Computed properties of AuAsS4 (P-1)

The starting structure is a calculated one from the Alexandria database (agm002183622).

Method
Structure relaxed by r2SCAN+D3(BJ) in our DFT code. Relaxed separately: rVV10 (our DFT code) and the machine-learned potential PET-OMat-S+D3(BJ).

Computing times, on virtual CPUs of a shared AMD EPYC server
Method | k-points | One run
r2SCAN+D3(BJ) (our DFT code) | 5×4×3 | 2.1 min on 1 CPU
rVV10 (our DFT code) | 5×4×3 | 87 s on 1 CPU
r2SCAN (our DFT code) | 5×4×3 | 63 s on 1 CPU
TM (VASP) | 5×4×3 | not given
DD-RSH-CAM (our DFT code) | 3×2×2 | 95 s on 1 CPU
HSE06+D3(BJ) (our DFT code) | 3×2×2 | 82 s on 1 CPU
HSE06+D3(BJ) (VASP) | 3×2×2 | not given
PET-OMat-S+D3(BJ) | n/a | under 1 s on 1 CPU
One run is the wall time to compute the 12-atom cell from scratch, at fixed geometry with those k-points, plus any analysis of its bands, orbitals and charges, which differs between methods. One run of DD-RSH-CAM (our DFT code) leaves out the run for its permittivity. Semilocal runs correct the energies, forces and stresses of HSE06+D3(BJ) (our DFT code) for a coarse k-mesh, and a single run's time leaves them out.

The formation energy's elemental references include the S8 molecule.

Structure
The crystal is triclinic (P-1). Its primitive cell in POSCAR format:
AuAsS4
1.0
-5.7743 0.1153 0.2645
1.3202 6.9959 0.1898
-0.3965 -1.5782 -7.8607
S As Au
8 2 2
Direct
0.8963 0.251 0.8825
0.1037 0.749 0.1175
0.8078 0.7682 0.5273
0.1922 0.2318 0.4727
0.6663 0.9828 0.1692
0.3337 0.0172 0.8308
0.5325 0.4626 0.202
0.4675 0.5374 0.798
0.7783 0.7396 0.2521
0.2217 0.2604 0.7479
0 0 0
0.5 0.5 0.5

As has 4 S at 2.17 to 2.19 Å; Au has 4 S at 2.36 Å.

Properties
Property | r2SCAN+D3(BJ) | rVV10 | PET-OMat-S+D3(BJ)
Formation energy (eV/atom) | −0.074 | −0.042 | −0.006
Bulk modulus (GPa) | n/a | 18 | 18
Shear modulus (GPa) | n/a | 8 | 10

Stability
At 0 K, rVV10 finds no imaginary vibration at the zone centre.